Relaxed structures: Co3NiB2

The amount of Pt in Co3NiB2 was varied, by putting it in place of one Co atom (site 3 of 3) in cells of 36 and 12 atoms. In each cell the atoms and the lattice relaxed.

Pt substituting for Co (site 3 of 3) in Co3NiB2 (Cmmm), 5.56% Pt, spin-polarized, relaxed in PBEsol:
{"group": "Cmm2", "cell": {"a": 6.987, "b": 12.599, "c": 7.006}, "sites": [["B", "4c", 0.25, 0.25, 0.2511], ["B", "4c", 0.25, 0.25, 0.7487], ["B", "8f", 0.242, 0.4089, 0.2538], ["B", "8f", 0.2482, 0.4159, 0.7487], ["Co", "2a", 0, 0, 0.8192], ["Co", "4d", 0.1655, 0.5, 0.9975], ["Co", "4d", 0.1681, 0, 0.505], ["Co", "4e", 0, 0.3337, 0.1595], ["Co", "4e", 0, 0.3337, 0.8348], ["Co", "8f", 0.1652, 0.3332, 0.5021], ["Co", "8f", 0.1695, 0.1676, 0.9971], ["Ni", "2b", 0, 0.5, 0.3315], ["Ni", "2b", 0, 0.5, 0.6677], ["Ni", "4e", 0, 0.1679, 0.6698], ["Ni", "4e", 0, 0.1731, 0.3373], ["Pt", "2a", 0, 0, 0.1679]]}

Pt substituting for Co (site 3 of 3) in Co3NiB2 (Cmmm), 16.7% Pt, spin-polarized, relaxed in PBEsol:
12
Lattice="2.1199 -3.5176 0 2.1199 3.5176 0 0 0 7.1587" pbc="T T T"
Co 2.12 -1.183 0.086
Co 2.12 1.183 0.086
Co 0 0 1.3
B 1.06 -1.759 1.821
B 1.06 1.759 1.821
Ni 2.12 0 2.357
Co 2.12 -2.336 3.533
Co 2.12 2.336 3.533
Ni 2.12 0 4.693
B 1.06 -1.759 5.267
B 1.06 1.759 5.267
Pt 0 0 6.03
